Relaxed structures: W3Mo

Films of W3Mo with (010) faces were cut to different thicknesses. Each has the bulk's composition, and bare surfaces. Indices refer to the conventional cell of the ordered crystal (Cmmm). On the cubic axes of the simpler crystal in which Mo and W aren't told apart, (010) is of the type {110}. The in-plane lattice was held at the bulk's, and all atoms relaxed.

The (010) surface of W3Mo (Cmmm), 4.5 Å film, relaxed in PBEsol:
8
Lattice="8.885 0 0 0 3.1486 0 0 0 15.2312" pbc="T T F"
Mo 0 0 6.615
W 4.443 0 6.569
W 2.239 1.574 6.592
W 6.646 1.574 6.592
W 2.239 0 8.639
W 6.646 0 8.639
Mo 0 1.574 8.616
W 4.443 1.574 8.662

The (010) surface of W3Mo (Cmmm), 6.7 Å film, relaxed in PBEsol:
12
Lattice="8.885 0 0 0 3.1486 0 0 0 17.4624" pbc="T T F"
Mo 0 0 6.585
W 4.443 0 6.571
W 2.219 1.574 6.578
W 6.666 1.574 6.578
W 2.214 0 8.731
W 6.671 0 8.731
Mo 0 1.574 8.731
W 4.443 1.574 8.731
Mo 0 0 10.878
W 4.443 0 10.892
W 2.219 1.574 10.885
W 6.666 1.574 10.885

The (010) surface of W3Mo (Cmmm), 8.9 Å film, relaxed in PBEsol:
16
Lattice="8.885 0 0 0 3.1486 0 0 0 19.6936" pbc="T T F"
Mo 0 0 6.587
W 4.443 0 6.569
W 2.225 1.574 6.577
W 6.66 1.574 6.577
W 2.216 0 8.729
W 6.669 0 8.729
Mo 0 1.574 8.721
W 4.443 1.574 8.725
Mo 0 0 10.973
W 4.443 0 10.968
W 2.216 1.574 10.965
W 6.669 1.574 10.965
W 2.225 0 13.116
W 6.66 0 13.116
Mo 0 1.574 13.107
W 4.443 1.574 13.125
